Relaxed structures: ZnTiO3

In ZnTiO3, every Ti atom was replaced by Zr or Sn. Each began in the structure of ZnTiO3, and the atoms and the lattice relaxed within its symmetry.

ZnZrO3 (R-3), relaxed in PBEsol (VASP):
{"group": "R-3", "cell": {"a": 5.358, "c": 13.967}, "sites": [["O", "18f", 0.0033, 0.7001, 0.2518], ["Zn", "6c", 0, 0, 0.1384], ["Zr", "6c", 0, 0, 0.3565]]}

ZnSnO3 (R-3), held on the lattice of ZnTiO3, relaxed in PBEsol (VASP):
{"group": "R-3", "cell": {"a": 5.068, "c": 13.844}, "sites": [["O", "18f", 0.0019, 0.7009, 0.2498], ["Sn", "6c", 0, 0, 0.3529], ["Zn", "6c", 0, 0, 0.1399]]}
